Relaxed structures: Ba2TiTaO6

One point defect at a time was put into Ba2TiTaO6: O vacancy (next to 1 Ta and 1 Ti); Ti interstitial. The perfect cell has 30 atoms. Its lattice was held, and the atoms relaxed.

A neutral O vacancy (next to 1 Ta and 1 Ti) in Ba2TiTaO6 (P4/mmm), 30-atom cell, relaxed in PBE:
{"group": "Cmm2", "cell": {"a": 5.76, "b": 17.281, "c": 8.169}, "sites": [["Ba", "2b", 0, 0.5, 0.262], ["Ba", "2b", 0, 0.5, 0.734], ["Ba", "4e", 0, 0.167, 0.2639], ["Ba", "4e", 0, 0.1679, 0.7358], ["O", "2a", 0, 0, 0.7529], ["O", "4c", 0.25, 0.25, 0.5018], ["O", "4c", 0.25, 0.25, 0.9982], ["O", "4e", 0, 0.3329, 0.2469], ["O", "4e", 0, 0.3351, 0.7531], ["O", "8f", 0.2475, 0.0825, 0.4977], ["O", "8f", 0.2478, 0.0825, 0.0034], ["Ta", "2a", 0, 0, 0.9946], ["Ta", "4e", 0, 0.3332, 0.0008], ["Ti", "2a", 0, 0, 0.504], ["Ti", "4e", 0, 0.3332, 0.5002]]}

A neutral Ti interstitial in Ba2TiTaO6 (P4/mmm), 30-atom cell, relaxed in PBE:
31
Lattice="-4.0731 -4.0731 0 0 0 -8.1688 8.1462 -4.0731 0" pbc="T T T"
O 4.096 -6.09 -8.083
Ta -4.038 -4.06 -8.083
Ta -0.035 -4.086 -8.083
O 2.042 -4.112 -8.098
Ta 4.073 -4.073 -8.071
O 6.104 -4.035 -8.098
O 4.05 -2.056 -8.083
O 0 -2.037 -8.119
O -2.037 -4.073 -7.946
O 0.014 -4.076 -6.066
O 4.073 -4.073 -6.081
O 8.132 -4.071 -6.066
Ba 2.037 -6.11 -5.961
Ba 2 -2.063 -5.955
Ba -2 -2.01 -5.955
O -2.037 -4.073 -4.058
Ti 4.073 -4.073 -4.08
O 4.127 -6.079 -4.036
O 2.044 -4.155 -4.047
Ti -0.056 -4.11 -4.018
Ti -4.017 -4.036 -4.018
O 6.102 -3.991 -4.047
O 4.019 -2.067 -4.036
O 0 -2.037 -3.991
Ba 2.037 -6.11 -2.098
Ba 6.127 -5.657 -2.134
Ba 2.019 -2.489 -2.134
O 4.029 -8.061 -1.985
O 0.044 -4.158 -1.985
O 4.073 -4.073 -1.955
Ti -2.037 -4.073 -1.921
